Relaxed structures: CdIn2O4

In CdIn2O4, every In atom was replaced by Al, Sc or Ga. Each began in the structure of CdIn2O4, and the atoms and the lattice relaxed within its symmetry.

CdSc2O4 (Fd-3m), relaxed in PBEsol (VASP):
{"group": "Fd-3m", "origin": 2, "cell": {"a": 8.98}, "sites": [["Cd", "8a", 0.125, 0.125, 0.125], ["O", "32e", 0.0156, 0.0156, 0.7344], ["Sc", "16d", 0, 0, 0.5]]}

CdSc2O4 (Fd-3m), held on the lattice of CdIn2O4, relaxed in PBEsol (VASP):
{"group": "Fd-3m", "origin": 2, "cell": {"a": 9.208}, "sites": [["Cd", "8a", 0.125, 0.125, 0.125], ["O", "32e", 0.0167, 0.0167, 0.7333], ["Sc", "16d", 0, 0, 0.5]]}
